Crystal record: RbKP6 (I422)

This crystal was modelled from KN3 (I4/mcm) by replacing 50% of the K by Rb in an ordered pattern, then replacing N by P.

How was it computed?
The geometry is from PBEsol (VASP, 520 eV cutoff) under symmetry constraints. Single-point runs followed with G0W0@r2SCAN (VASP). Values from the machine-learned potential MACE-MPA-0 follow a separate relaxation.

Computing times, on virtual CPUs of a shared AMD EPYC server
Method | k-points | One run
PBEsol (VASP) | 6×6×6 | not given
r2SCAN (Quantum ESPRESSO) | 6×6×6 | 9.8 min on 8 CPUs
MGGAC (VASP) | 6×6×6 | not given
G0W0@r2SCAN (VASP) | 4×4×4 | not given
evGW0@r2SCAN (VASP) | 2×2×2 | not given
MACE-MPA-0 | n/a | under 1 s on 1 CPU
One run is the wall time to compute the 8-atom cell from scratch, at fixed geometry with those k-points, plus any analysis of its bands, orbitals and charges, which differs between methods.

The G0W0@r2SCAN gap is rough, as its basis and k-mesh aren't fully converged. The formation energy's elemental references include orthorhombic P.

Where are the atoms?
The crystal is tetragonal (I422). Its primitive cell in fractional coordinates:
a, b, c = 6.854, 6.854, 6.854 Å; α, β, γ = 113.29°, 113.29°, 102.07°
P 0.5 0 0.5
P 0 0.5 0.5
P 0.1843 0.6843 0.8686
P 0.6843 0.8157 0.5
P 0.3157 0.1843 0.5
P 0.8157 0.3157 0.1314
Rb 0.25 0.25 0
K 0.75 0.75 0

Rb has 8 P at 3.50 Å; K has 8 P at 3.50 Å.

What does the calculation predict?
Property | PBEsol | G0W0@r2SCAN | MACE-MPA-0
Band gap (eV) | 0.92 | 2.22 | n/a
Formation energy (eV/atom) | 0.165 | n/a | 0.197
Volume per atom (Å³) | 30.60 | n/a | 31.23
Highest TO phonon at Γ (cm⁻¹) | 781 | n/a | 681

In PBEsol the gap is direct; the valence edge is mainly P p; the conduction edge is mainly P p. The self-consistent evGW0@r2SCAN in the program VASP gives a band gap of 2.31 eV.

What is known of its stability?
At 0 K, PBEsol finds a vibration that is very soft or unstable. In PBEsol it is unstable against its elements.